Computed properties of LaAuCdCu (F-43m)

This crystal was modelled from EuPdCdZn (F-43m; itself made from EuAg2Cd by substitution) by replacing Zn by Cu, then replacing Eu by La, then replacing Pd by Au.

Method
The geometry is from PBEsol (VASP, 500 eV cutoff) under symmetry constraints. Values from the machine-learned potential SevenNet-l3i5 follow a separate relaxation.

Computing times, on virtual CPUs of a shared server
Method | k-points | One run
PBEsol (VASP) | 10×10×10 | not given
rSCAN (GPAW) | 10×10×10 | 5.5 min on 2 CPUs
SevenNet-l3i5 | n/a | under 1 s on 1 CPU
One run is the wall time to compute the 4-atom cell from scratch, at fixed geometry with those k-points, plus any analysis of its bands, orbitals and charges, which differs between methods.

A machine-learned potential finds that this structure, once disturbed, distorts and gains at least 22 meV per atom. The density of states is a broadened average over interpolated bands, and can be 20% or more from the value at the Fermi level itself. The Fermi velocity is from interpolated bands, which at times puts it 10 to 20% too low.

Structure
Cubic, F-43m (No. 216), with a = 6.953 Å
Cu 4d (1/4, 1/4, 3/4)
Au 4c (1/4, 1/4, 1/4)
Cd 4b (0, 0, 1/2)
La 4a (0, 0, 0)

Properties
Formation energy (eV/atom): PBEsol gives −0.367, SevenNet-l3i5 gives −0.427
Volume per atom (Å³): PBEsol gives 21.01, SevenNet-l3i5 gives 22.17
Density of states at E_F (states/eV per atom): PBEsol gives 0.88
Mean Fermi velocity (10⁵ m/s): PBEsol gives 4.5

It has no band gap in PBEsol.

Stability
At 0 K, SevenNet-l3i5 finds it unstable against strain.